Hexagonal Ag6MnO4 from first principles

Ag6MnO4 was derived from Na6MnO4 (P63mc) by replacing Na by Ag.

How was it computed?
PBEsol: plane-wave DFT, gave the structure

Computing times, on virtual CPUs of a shared Intel Xeon (Granite Rapids) server
Method | k-points | One run
PBEsol | 5×5×5 | 3.2 min on 4 CPUs
r2SCAN | 5×5×5 | 3.6 min on 4 CPUs
HSE06 | 3×3×3 | 2.9 min on 12 CPUs
One run is the wall time to compute the 22-atom cell from scratch, at fixed geometry with those k-points, plus any analysis of its bands, orbitals and charges, which differs between methods.

The cell's proportions changed by 28% as it relaxed. A machine-learned potential finds that this structure, once disturbed, distorts and gains at least 63 meV per atom. The density of states is a broadened average over interpolated bands, and can be 20% or more from the value at the Fermi level itself. The formation energy's elemental references include antiferromagnetic fcc Mn. Bulk Ag6MnO4 was computed with parallel spins. At its relaxed geometry under PBEsol, one antiparallel start ends within 15 meV per magnetic atom, so the true order is left open.

Where are the atoms?
The crystal is hexagonal (P63mc). Its primitive cell in extended XYZ format, in Å:
22
Lattice="8.5296 0 0 -4.2648 7.3868 0 0 0 5.1099" pbc="T T T"
O 4.265 2.462 4.467
O 0 4.925 1.912
O -1.406 5.737 4.169
O 2.858 1.65 1.614
O 4.265 4.086 1.614
O 0 3.301 4.169
O 1.406 5.737 4.169
O 5.671 1.65 1.614
Ag 4.265 0.465 3.537
Ag 1.73 3.926 0.982
Ag 5.995 3.461 3.537
Ag 2.535 3.461 3.537
Ag -1.73 3.926 0.982
Ag 0 6.922 0.982
Ag -2.881 6.588 2.526
Ag 1.383 0.799 5.081
Ag 4.265 5.789 5.081
Ag 7.146 0.799 5.081
Ag 2.881 6.588 2.526
Ag 0 1.597 2.526
Mn 4.265 2.462 1.083
Mn 0 4.925 3.638

What does the calculation predict?
Method | Formation energy (eV/atom) | Spin moment per atom (μB) | Volume per atom (Å³) | Density of states within 0.4 eV of E_F (states/eV per atom)
PBEsol | −0.281 | 0.17 | 14.63 | 0.21

It has no band gap in PBEsol. With 6×6×7 k-points in place of 5×5×5, PBEsol gives a density of states within 0.4 eV of E_F of 0.23 states/eV per atom. The machine-learned potential PET-OMat-S has no result, as it relaxes the crystal to another structure.